Relaxed structures: Cu2HgSnSe2Te2

In Cu2HgSnSe2Te2, a fraction x of the Se atoms was replaced by S. Every composition used one cell of 8 atoms with 2 of these sites, and the atoms and the lattice relaxed.

Cu2HgSnSeSTe2 (P1), relaxed in PBEsol:
8
Lattice="6.5294 -2.9761 0.0252 6.519 2.9532 0.0254 -2.6439 0.0049 5.3151" pbc="T T T"
Hg 6.557 -0.091 0.069
Te 4.33 1.5 0.602
Cu 2.441 0.048 1.538
S 7.319 -1.506 2.112
Sn 5.253 -2.797 2.663
Se 3.072 -1.495 3.256
Cu 7.855 -0.122 3.795
Te 6.118 1.52 4.769

Cu2HgSnSeSTe2 (P1), relaxed in HSE06:
8
Lattice="6.5861 -3.0196 0.0137 6.5733 2.9914 0.0211 -2.6731 0.0124 5.3815" pbc="T T T"
Hg 6.61 -0.067 0.045
Te 4.396 1.538 0.64
Cu 2.457 0.053 1.559
S 7.295 -1.548 2.116
Sn 5.295 -2.861 2.691
Se 3.174 -1.534 3.299
Cu 7.917 -0.123 3.826
Te 6.143 1.561 4.795
